Crystal record: TaPt2Se3Te3 (P3m1)

TaPt2Se3Te3 was modelled from VPt2Se3Te3 (P3m1; itself made from PtSe2 by substitution) by replacing V by Ta.

Method
Structure relaxed by r2SCAN+D3(BJ) in the program VASP. Also run on that structure: the hybrid HSE06+D3(BJ) (VASP). Relaxed separately: rev-vdW-DF2 (VASP).

Computing times, on virtual CPUs of a shared Intel Xeon server
Method | k-points | One run
r2SCAN+D3(BJ) (VASP) | 10×10×2 | not given
r2SCAN+D3(BJ) (GPAW) | 10×10×2 | 8.9 min on 8 CPUs
rev-vdW-DF2 (VASP) | 10×10×2 | not given
v2-sregTM (VASP) | 10×10×2 | not given
HSE06+D3(BJ) (VASP) | 10×10×2 | not given
One run is the wall time to compute the 9-atom cell from scratch, at fixed geometry with those k-points, plus any analysis of its bands, orbitals and charges, which differs between methods. HSE06+D3(BJ) (VASP) takes its exact exchange from every second k-point along each axis.

A machine-learned potential finds that this structure, once disturbed, distorts and gains at least 12 meV per atom. HSE06+D3(BJ) tends to make a metal's bands too wide and its moments too large, so a GGA is often nearer to measurement. The density of states is a broadened average over interpolated bands, and can be 20% or more from the value at the Fermi level itself.

Structure
Trigonal, P3m1 (No. 156), with a = 3.792 Å, c = 17.504 Å
Ta 1a (0, 0, 0.6797)
Se 1c (2/3, 1/3, 0.2312), 1b (1/3, 2/3, 0.0947), 1b (1/3, 2/3, 0.7639)
Te 1c (2/3, 1/3, 0.5783), 1b (1/3, 2/3, 0.3888), 1c (2/3, 1/3, 0.9373)
Pt 1a (0, 0, 0.0204), 1a (0, 0, 0.3057)

Properties
Formation energy (eV/atom): r2SCAN+D3(BJ) gives −0.457, rev-vdW-DF2 gives −0.374
Volume per atom (Å³): r2SCAN+D3(BJ) gives 24.22, rev-vdW-DF2 gives 24.16
Density of states at E_F (states/eV per atom): r2SCAN+D3(BJ) gives 0.42, HSE06+D3(BJ) gives 0.30, rev-vdW-DF2 gives 0.47

It has no band gap in r2SCAN+D3(BJ). It has none in HSE06+D3(BJ) either.